Relaxed structures: MgSiAs2

Films of MgSiAs2 with (110) faces were cut to different thicknesses. Each has the bulk's composition, and bare surfaces. Indices refer to the conventional cell of the ordered crystal (I-42d). The in-plane lattice was held at the bulk's, and all atoms relaxed.

MgSiAs2 (I-42d), relaxed in LDA (VASP):
{"group": "I-42d", "cell": {"a": 5.883, "c": 10.587}, "sites": [["As", "8d", 0.2152, 0.75, 0.125], ["Mg", "4b", 0, 0, 0.5], ["Si", "4a", 0, 0, 0]]}

The (110) surface of MgSiAs2 (I-42d), 4.2 Å film, relaxed in r2SCAN (VASP):
8
Lattice="6.7894 0.0057 0 -1.6474 6.5865 0 0 0 15.4096" pbc="T T F"
As 0.49 2.494 6.123
As 2.943 5.423 6.803
Si 2.293 3.199 7.241
Mg 6.667 0.423 7.538
Mg 5.843 3.716 7.871
Si 1.469 6.492 8.168
As 3.767 2.13 8.607
As -0.333 5.787 9.287

The (110) surface of MgSiAs2 (I-42d), 4.2 Å film, relaxed in PBE (GPAW):
8
Lattice="6.8637 -0.0012 0 -1.6722 6.6569 0 0 0 15.4096" pbc="T T F"
As 0.492 2.512 6.092
As 2.96 5.484 6.773
Si 2.309 3.233 7.245
Mg 6.756 0.418 7.543
Mg 5.92 3.746 7.867
Si 1.473 6.561 8.165
As 3.796 2.156 8.636
As -0.344 5.84 9.318

The (110) surface of MgSiAs2 (I-42d), 6.3 Å film, relaxed in r2SCAN (VASP):
12
Lattice="6.7894 0.0057 0 -1.6474 6.5865 0 0 0 17.5193" pbc="T T F"
As 0.267 2.497 6.278
As 2.555 5.582 6.682
Mg 5.016 6.591 7.024
Si 2.188 3.288 7.074
As 3.736 2.261 8.441
Mg -0.558 3.086 8.76
Si 1.87 6.493 8.76
As -0.36 5.708 9.079
Si -0.086 0.374 10.445
Mg 2.541 3.418 10.496
As 2.921 6.051 10.837
As 0.214 2.429 11.241

The (110) surface of MgSiAs2 (I-42d), 6.3 Å film, relaxed in PBE (GPAW):
12
Lattice="6.8637 -0.0012 0 -1.6722 6.6569 0 0 0 17.5193" pbc="T T F"
As 0.254 2.522 6.248
As 2.565 5.635 6.652
Mg 6.712 0.011 7.057
Si 2.206 3.311 7.063
As 3.793 2.274 8.423
Mg -0.539 3.097 8.76
Si 1.894 6.552 8.76
As -0.359 5.753 9.096
Si -0.079 0.382 10.456
Mg 2.547 3.473 10.462
As 2.947 6.124 10.867
As 0.212 2.467 11.271

The (110) surface of MgSiAs2 (I-42d), 8.4 Å film, relaxed in r2SCAN (VASP):
16
Lattice="6.7894 0.0057 0 -1.6474 6.5865 0 0 0 19.6291" pbc="T T F"
As 0.338 2.605 6.243
As 2.576 5.635 6.654
Mg 6.632 0.16 7.021
Si 2.226 3.356 7.157
As 3.715 2.312 8.608
Mg -0.576 3.24 8.657
Si 1.842 6.528 8.702
As -0.403 5.822 8.98
As 2.992 5.825 10.649
Si -1.553 6.525 10.927
As 0.321 2.309 11.021
Mg 2.819 3.243 10.972
Si 5.62 3.359 12.472
Mg 3.237 0.158 12.609
As -0.819 5.632 12.975
As 3.733 2.608 13.386

The (110) surface of MgSiAs2 (I-42d), 8.4 Å film, relaxed in PBE (GPAW):
16
Lattice="6.8637 -0.0012 0 -1.6722 6.6569 0 0 0 19.6291" pbc="T T F"
As 0.336 2.641 6.2
As 2.586 5.689 6.607
Mg 6.675 0.182 7.034
Si 2.249 3.386 7.143
As 3.769 2.326 8.599
Mg -0.562 3.268 8.648
Si 1.859 6.585 8.686
As -0.414 5.875 8.971
As 3.018 5.874 10.658
Si -1.573 6.586 10.943
As 0.337 2.327 11.03
Mg 2.87 3.267 10.981
Si 5.681 3.385 12.486
Mg 3.243 0.182 12.595
As -0.846 5.69 13.022
As 3.768 2.641 13.429

The (110) surface of MgSiAs2 (I-42d), 10.5 Å film, relaxed in r2SCAN (VASP):
20
Lattice="6.7894 0.0057 0 -1.6474 6.5865 0 0 0 21.7388" pbc="T T F"
As 0.274 2.611 6.226
As 2.553 5.612 6.734
Mg 6.605 0.165 7.003
Si 2.167 3.324 7.154
As 3.679 2.28 8.574
Mg -0.653 3.242 8.651
Si 1.819 6.503 8.785
As -0.434 5.82 8.954
As 2.951 5.822 10.768
Mg 2.702 3.194 10.869
Si -1.587 6.539 10.869
As 0.214 2.312 10.971
As -0.609 5.597 12.785
Si -0.722 3.245 12.954
Mg 1.838 6.437 13.088
As 3.826 2.469 13.165
Si 2.446 3.682 14.585
Mg 6.59 0.146 14.736
As 0.321 2.75 15.005
As 2.676 5.691 15.512

The (110) surface of MgSiAs2 (I-42d), 10.5 Å film, relaxed in PBE (GPAW):
20
Lattice="6.8637 -0.0012 0 -1.6722 6.6569 0 0 0 21.7388" pbc="T T F"
As 0.274 2.655 6.168
As 2.565 5.673 6.684
Mg 6.654 0.195 7
Si 2.192 3.357 7.129
As 3.733 2.3 8.557
Mg -0.641 3.277 8.625
Si 1.839 6.565 8.767
As -0.442 5.879 8.929
As 2.982 5.872 10.773
Mg 2.737 3.218 10.869
Si -1.604 6.604 10.869
As 0.222 2.334 10.966
As -0.619 5.653 12.81
Si -0.728 3.273 12.972
Mg 1.857 6.48 13.114
As 3.87 2.475 13.182
Si 2.469 3.713 14.61
Mg 6.622 0.154 14.739
As 0.313 2.787 15.055
As 2.683 5.744 15.571

The (110) surface of MgSiAs2 (I-42d), 10.5 Å film, relaxed in LDA (VASP):
20
Lattice="6.7329 0.0241 0 -1.6158 6.5361 0 0 0 21.7388" pbc="T T F"
As 0.252 2.613 6.243
As 2.537 5.585 6.743
Mg 6.531 0.202 7.037
Si 2.154 3.307 7.178
As 3.675 2.269 8.587
Mg -0.624 3.216 8.66
Si 1.831 6.454 8.801
As -0.412 5.773 8.956
As 2.945 5.777 10.779
Mg 2.706 3.165 10.869
Si -1.55 6.485 10.869
As 0.231 2.298 10.96
As -0.582 5.554 12.783
Si -0.697 3.213 12.938
Mg 1.846 6.382 13.079
As 3.81 2.444 13.152
Si 2.434 3.666 14.561
Mg 6.511 0.176 14.702
As 0.318 2.74 14.996
As 2.644 5.68 15.496
